Relaxed structures: Ga3NPAs

In Ga3NPAs, a fraction x of the Ga atoms was replaced by In. Every composition used one cell of 12 atoms with 6 of these sites, and the atoms and the lattice relaxed.

Ga3NPAs (Cm), relaxed in r2SCAN (our DFT code):
{"group": "Cm", "cell": {"a": 12.235, "b": 3.683, "c": 5.158, "beta": 114.9}, "sites": [["As", "2a", 0.4978, 0, 0.2512], ["Ga", "2a", 0.1914, 0.5, 0.671], ["Ga", "2a", 0.3293, 0, 0.3831], ["Ga", "2a", 0.4794, 0.5, 0.9395], ["N", "2a", 0.3321, 0.5, 0.5825], ["P", "2a", 0.17, 0, 0.9227]]}

Ga3NPAs (started in Cm), relaxed in BEEF-vdW (VASP):
12
Lattice="2.2366 3.743 -4.7513 2.2359 -3.7424 -4.7512 -6.2135 1.8708 -0.0302" pbc="T T T"
Ga 1.495 1.877 -7.706
N 1.079 0.002 -6.741
Ga -0.866 -0.002 -6.322
P -1.694 -1.873 -5.141
P -1.694 1.87 -5.141
Ga 2.118 -0.002 -5.04
As 1.653 -1.873 -3.557
As 1.654 1.87 -3.557
Ga -0.741 1.877 -2.955
N -1.157 0.001 -1.99
Ga -3.103 -0.002 -1.571
Ga -0.119 -0.002 -0.288

Ga3NPAs (Cm), relaxed in HSE06 (our DFT code):
{"group": "Cm", "cell": {"a": 12.254, "b": 3.682, "c": 5.168, "beta": 114.91}, "sites": [["As", "2a", 0.4979, 0, 0.2515], ["Ga", "2a", 0.1917, 0.5, 0.6709], ["Ga", "2a", 0.3292, 0, 0.3836], ["Ga", "2a", 0.479, 0.5, 0.9386], ["N", "2a", 0.3321, 0.5, 0.5824], ["P", "2a", 0.17, 0, 0.923]]}

InGa2NPAs (P1), relaxed in PBEsol (our DFT code):
12
Lattice="2.2456 3.7561 -4.7572 2.2505 -3.7668 -4.7632 -6.3251 1.8848 -0.0653" pbc="T T T"
Ga 1.526 1.869 -7.705
N 1.198 -0.01 -6.795
In -0.933 0.012 -6.361
P -1.652 -1.996 -5.091
Ga 2.133 -0.008 -5.082
P -1.821 1.99 -5.126
As -4.661 0.109 -3.554
As 1.523 1.769 -3.578
Ga -0.823 1.879 -2.985
N -1.258 -0.009 -2.128
Ga -3.143 -0.009 -1.631
In -0.11 0.011 -0.277

InGa2NPAs (P1), relaxed in HSE06 (our DFT code):
12
Lattice="2.2524 3.7674 -4.7721 2.2571 -3.7778 -4.7781 -6.3414 1.8901 -0.0643" pbc="T T T"
Ga 1.533 1.873 -7.733
N 1.195 -0.009 -6.808
In -0.935 0.01 -6.381
P -1.657 -1.998 -5.108
Ga 2.135 -0.006 -5.094
P -1.82 1.992 -5.143
As -4.672 0.103 -3.57
As 1.532 1.78 -3.591
Ga -0.818 1.884 -2.996
N -1.261 -0.008 -2.124
Ga -3.151 -0.007 -1.637
In -0.111 0.009 -0.277

In3Ga3N2P2As2 (P1), relaxed in PBEsol (our DFT code):
12
Lattice="2.267 3.7778 -4.8511 2.271 -3.7825 -4.8529 -6.4227 1.8934 -0.0854" pbc="T T T"
Ga 1.425 1.894 -7.905
N 0.985 0.017 -7.018
Ga -0.902 0.009 -6.502
P -1.708 -1.79 -5.235
In 2.141 0.012 -5.153
P -1.72 1.797 -5.21
As 1.517 -1.916 -3.581
As -4.778 3.796 -3.535
Ga -0.784 1.872 -3.042
N -1.147 -0.011 -2.197
In -3.24 0.002 -1.677
In -0.076 -0.022 -0.32

In3Ga3N2P2As2 (P1), relaxed in HSE06 (our DFT code):
12
Lattice="2.2671 3.7971 -4.8548 2.2724 -3.8043 -4.8578 -6.4367 1.9048 -0.0907" pbc="T T T"
Ga 1.427 1.903 -7.916
N 0.98 0.02 -7.016
Ga -0.911 0.007 -6.511
P -1.717 -1.803 -5.245
In 2.136 0.01 -5.153
P -1.729 1.809 -5.223
As 1.523 -1.922 -3.587
As -4.788 3.818 -3.556
Ga -0.78 1.867 -3.056
N -1.157 -0.012 -2.189
In -3.251 0.003 -1.68
In -0.081 -0.015 -0.313

In5GaN2P2As2 (P1), relaxed in PBEsol (our DFT code):
12
Lattice="2.3451 3.903 -4.9623 2.3465 -3.9075 -4.9652 -6.6009 1.9538 -0.0698" pbc="T T T"
In 1.551 1.973 -8.065
N 1.153 -0.163 -7.155
In -0.974 -0.026 -6.715
P -1.886 -1.932 -5.359
In 2.282 -0.031 -5.296
P -1.746 1.926 -5.289
As -4.866 0.02 -3.707
As 1.587 1.926 -3.721
Ga -0.814 1.939 -3.084
N -1.206 0.159 -2.167
In -3.298 0.022 -1.633
In -0.156 0.026 -0.279

In5GaN2P2As2 (P1), relaxed in HSE06 (our DFT code):
12
Lattice="2.3509 3.9149 -4.9752 2.3522 -3.9189 -4.9778 -6.6155 1.9595 -0.0693" pbc="T T T"
In 1.562 1.979 -8.094
N 1.151 -0.158 -7.162
In -0.978 -0.025 -6.728
P -1.884 -1.942 -5.375
In 2.282 -0.029 -5.302
P -1.751 1.936 -5.305
As -4.877 0.016 -3.724
As 1.595 1.937 -3.732
Ga -0.813 1.947 -3.09
N -1.212 0.154 -2.165
In -3.307 0.021 -1.644
In -0.154 0.025 -0.281

In3NPAs (started in Cm), relaxed in BEEF-vdW (VASP):
12
Lattice="2.4372 4.0581 -5.1757 2.4372 -4.0582 -5.1757 -6.7749 2.0291 -0.0342" pbc="T T T"
In 1.636 2.029 -8.403
N 1.185 0 -7.362
In -0.973 0 -6.898
P -1.848 -2.029 -5.595
P -1.848 2.029 -5.595
In 2.326 -0.001 -5.469
As 1.794 -2.03 -3.866
As 1.794 2.028 -3.866
In -0.802 2.029 -3.227
N -1.252 0 -2.186
In -3.41 0 -1.722
In -0.111 -0.001 -0.293

In3NPAs (Cm), relaxed in HSE06 (our DFT code):
{"group": "Cm", "cell": {"a": 13.321, "b": 3.985, "c": 5.615, "beta": 114.91}, "sites": [["As", "2a", 0.4975, 0, 0.2528], ["In", "2a", 0.1891, 0.5, 0.6691], ["In", "2a", 0.3295, 0, 0.3811], ["In", "2a", 0.4815, 0.5, 0.9432], ["N", "2a", 0.3322, 0.5, 0.5797], ["P", "2a", 0.1702, 0, 0.9241]]}
